Relaxed structures: HfN

Shear strain was applied to HfN between [001] and [110]. The strain is the decrease of the right angle between them, in hundredths of a radian. Only the atoms relaxed in the strained cells.

HfN (Fm-3m), relaxed in vdW-DF3-opt2 (Quantum ESPRESSO):
{"group": "Fm-3m", "cell": {"a": 4.521}, "sites": [["Hf", "4a", 0, 0, 0], ["N", "4b", 0, 0, 0.5]]}

HfN (Fm-3m), +1.8% shear strain between [001] and [110], relaxed in r2SCAN (our DFT code):
{"group": "C2/m", "cell": {"a": 5.495, "b": 3.2, "c": 3.2, "beta": 124.58}, "sites": [["Hf", "2a", 0, 0, 0], ["N", "2d", 0, 0.5, 0.5]]}

HfN (Fm-3m), +1.8% shear strain between [001] and [110], relaxed in PBEsol (VASP):
{"group": "C2/m", "cell": {"a": 5.453, "b": 3.175, "c": 3.175, "beta": 124.58}, "sites": [["Hf", "2a", 0, 0, 0], ["N", "2d", 0, 0.5, 0.5]]}

HfN (Fm-3m), +1.8% shear strain between [001] and [110], relaxed in vdW-DF3-opt2 (Quantum ESPRESSO):
{"group": "C2/m", "cell": {"a": 5.49, "b": 3.197, "c": 3.197, "beta": 124.58}, "sites": [["Hf", "2a", 0, 0, 0], ["N", "2d", 0, 0.5, 0.5]]}

HfN (Fm-3m), +1.8% shear strain between [001] and [110], relaxed in MS2 (VASP):
{"group": "C2/m", "cell": {"a": 5.459, "b": 3.179, "c": 3.179, "beta": 124.58}, "sites": [["Hf", "2a", 0, 0, 0], ["N", "2d", 0, 0.5, 0.5]]}

HfN (Fm-3m), +1.8% shear strain between [001] and [110], relaxed in HSE06 (our DFT code):
{"group": "C2/m", "cell": {"a": 5.491, "b": 3.197, "c": 3.197, "beta": 124.58}, "sites": [["Hf", "2a", 0, 0, 0], ["N", "2d", 0, 0.5, 0.5]]}

HfN (Fm-3m), +3.6% shear strain between [001] and [110], relaxed in r2SCAN (our DFT code):
{"group": "C2/m", "cell": {"a": 5.448, "b": 3.2, "c": 3.2, "beta": 123.88}, "sites": [["Hf", "2a", 0, 0, 0], ["N", "2d", 0, 0.5, 0.5]]}

HfN (Fm-3m), +3.6% shear strain between [001] and [110], relaxed in PBEsol (VASP):
{"group": "C2/m", "cell": {"a": 5.406, "b": 3.175, "c": 3.176, "beta": 123.88}, "sites": [["Hf", "2a", 0, 0, 0], ["N", "2d", 0, 0.5, 0.5]]}

HfN (Fm-3m), +3.6% shear strain between [001] and [110], relaxed in vdW-DF3-opt2 (Quantum ESPRESSO):
{"group": "C2/m", "cell": {"a": 5.443, "b": 3.197, "c": 3.197, "beta": 123.88}, "sites": [["Hf", "2a", 0, 0, 0], ["N", "2d", 0, 0.5, 0.5]]}

HfN (Fm-3m), +3.6% shear strain between [001] and [110], relaxed in MS2 (VASP):
{"group": "C2/m", "cell": {"a": 5.413, "b": 3.179, "c": 3.179, "beta": 123.88}, "sites": [["Hf", "2a", 0, 0, 0], ["N", "2d", 0, 0.5, 0.5]]}

HfN (Fm-3m), +3.6% shear strain between [001] and [110], relaxed in HSE06 (our DFT code):
{"group": "C2/m", "cell": {"a": 5.444, "b": 3.197, "c": 3.198, "beta": 123.88}, "sites": [["Hf", "2a", 0, 0, 0], ["N", "2d", 0, 0.5, 0.5]]}

HfN (Fm-3m), +5.4% shear strain between [001] and [110], relaxed in r2SCAN (our DFT code):
{"group": "C2/m", "cell": {"a": 5.402, "b": 3.2, "c": 3.201, "beta": 123.19}, "sites": [["Hf", "2a", 0, 0, 0], ["N", "2d", 0, 0.5, 0.5]]}

HfN (Fm-3m), +5.4% shear strain between [001] and [110], relaxed in PBEsol (VASP):
{"group": "C2/m", "cell": {"a": 5.36, "b": 3.175, "c": 3.176, "beta": 123.19}, "sites": [["Hf", "2a", 0, 0, 0], ["N", "2d", 0, 0.5, 0.5]]}

HfN (Fm-3m), +5.4% shear strain between [001] and [110], relaxed in LDA (Quantum ESPRESSO):
{"group": "C2/m", "cell": {"a": 5.33, "b": 3.157, "c": 3.159, "beta": 123.19}, "sites": [["Hf", "2a", 0, 0, 0], ["N", "2d", 0, 0.5, 0.5]]}

HfN (Fm-3m), +5.4% shear strain between [001] and [110], relaxed in vdW-DF3-opt2 (Quantum ESPRESSO):
{"group": "C2/m", "cell": {"a": 5.396, "b": 3.197, "c": 3.198, "beta": 123.19}, "sites": [["Hf", "2a", 0, 0, 0], ["N", "2d", 0, 0.5, 0.5]]}

HfN (Fm-3m), +5.4% shear strain between [001] and [110], relaxed in MS2 (VASP):
{"group": "C2/m", "cell": {"a": 5.366, "b": 3.179, "c": 3.18, "beta": 123.19}, "sites": [["Hf", "2a", 0, 0, 0], ["N", "2d", 0, 0.5, 0.5]]}

HfN (Fm-3m), +5.4% shear strain between [001] and [110], relaxed in HSE06 (our DFT code):
{"group": "C2/m", "cell": {"a": 5.397, "b": 3.197, "c": 3.198, "beta": 123.19}, "sites": [["Hf", "2a", 0, 0, 0], ["N", "2d", 0, 0.5, 0.5]]}
